Relaxed structures: PtNi3

In PtNi3, one Ni atom in 24 was replaced by Be, Sc or Hf. All runs used one cell of 32 atoms, in which the atoms and the lattice relaxed.

Be substituting for Ni in PtNi3 (Pm-3m), 1 in 24, spin-polarized, relaxed in PBEsol:
{"group": "P4/mmm", "cell": {"a": 7.156, "c": 7.244}, "sites": [["Be", "1a", 0, 0, 0], ["Ni", "1b", 0, 0, 0.5], ["Ni", "1c", 0.5, 0.5, 0], ["Ni", "1d", 0.5, 0.5, 0.5], ["Ni", "2e", 0, 0.5, 0.5], ["Ni", "2f", 0, 0.5, 0], ["Ni", "8s", 0, 0.2485, 0.2518], ["Ni", "8t", 0.2497, 0.5, 0.2475], ["Pt", "4j", 0.2439, 0.2439, 0], ["Pt", "4k", 0.251, 0.251, 0.5]]}

Be substituting for Ni in PtNi3 (Pm-3m), 1 in 24, spin-polarized, relaxed in r2SCAN:
{"group": "P4/mmm", "cell": {"a": 7.199, "c": 7.294}, "sites": [["Be", "1a", 0, 0, 0], ["Ni", "1b", 0, 0, 0.5], ["Ni", "1c", 0.5, 0.5, 0], ["Ni", "1d", 0.5, 0.5, 0.5], ["Ni", "2e", 0, 0.5, 0.5], ["Ni", "2f", 0, 0.5, 0], ["Ni", "8s", 0, 0.2486, 0.2517], ["Ni", "8t", 0.2493, 0.5, 0.2484], ["Pt", "4j", 0.2445, 0.2445, 0], ["Pt", "4k", 0.2509, 0.2509, 0.5]]}

Sc substituting for Ni in PtNi3 (Pm-3m), 1 in 24, spin-polarized, relaxed in PBEsol:
{"group": "P4/mmm", "cell": {"a": 7.253, "c": 7.227}, "sites": [["Ni", "1b", 0, 0, 0.5], ["Ni", "1c", 0.5, 0.5, 0], ["Ni", "1d", 0.5, 0.5, 0.5], ["Ni", "2e", 0, 0.5, 0.5], ["Ni", "2f", 0, 0.5, 0], ["Ni", "8s", 0, 0.2582, 0.2539], ["Ni", "8t", 0.2514, 0.5, 0.2522], ["Pt", "4j", 0.2543, 0.2543, 0], ["Pt", "4k", 0.2497, 0.2497, 0.5], ["Sc", "1a", 0, 0, 0]]}

Sc substituting for Ni in PtNi3 (Pm-3m), 1 in 24, spin-polarized, relaxed in r2SCAN (doubtful):
{"group": "P4/mmm", "cell": {"a": 7.298, "c": 7.281}, "sites": [["Ni", "1b", 0, 0, 0.5], ["Ni", "1c", 0.5, 0.5, 0], ["Ni", "1d", 0.5, 0.5, 0.5], ["Ni", "2e", 0, 0.5, 0.5], ["Ni", "2f", 0, 0.5, 0], ["Ni", "8s", 0, 0.2597, 0.2534], ["Ni", "8t", 0.2514, 0.5, 0.2529], ["Pt", "4j", 0.2549, 0.2549, 0], ["Pt", "4k", 0.2492, 0.2492, 0.5], ["Sc", "1a", 0, 0, 0]]}

Hf substituting for Ni in PtNi3 (Pm-3m), 1 in 24, spin-polarized, relaxed in PBEsol:
{"group": "P4/mmm", "cell": {"a": 7.267, "c": 7.229}, "sites": [["Hf", "1a", 0, 0, 0], ["Ni", "1b", 0, 0, 0.5], ["Ni", "1c", 0.5, 0.5, 0], ["Ni", "1d", 0.5, 0.5, 0.5], ["Ni", "2e", 0, 0.5, 0.5], ["Ni", "2f", 0, 0.5, 0], ["Ni", "8s", 0, 0.2576, 0.2545], ["Ni", "8t", 0.2517, 0.5, 0.2526], ["Pt", "4j", 0.2554, 0.2554, 0], ["Pt", "4k", 0.25, 0.25, 0.5]]}

Hf substituting for Ni in PtNi3 (Pm-3m), 1 in 24, spin-polarized, relaxed in r2SCAN (doubtful):
{"group": "P4/mmm", "cell": {"a": 7.311, "c": 7.284}, "sites": [["Hf", "1a", 0, 0, 0], ["Ni", "1b", 0, 0, 0.5], ["Ni", "1c", 0.5, 0.5, 0], ["Ni", "1d", 0.5, 0.5, 0.5], ["Ni", "2e", 0, 0.5, 0.5], ["Ni", "2f", 0, 0.5, 0], ["Ni", "8s", 0, 0.2591, 0.2543], ["Ni", "8t", 0.2524, 0.5, 0.2528], ["Pt", "4j", 0.2553, 0.2553, 0], ["Pt", "4k", 0.2496, 0.2496, 0.5]]}
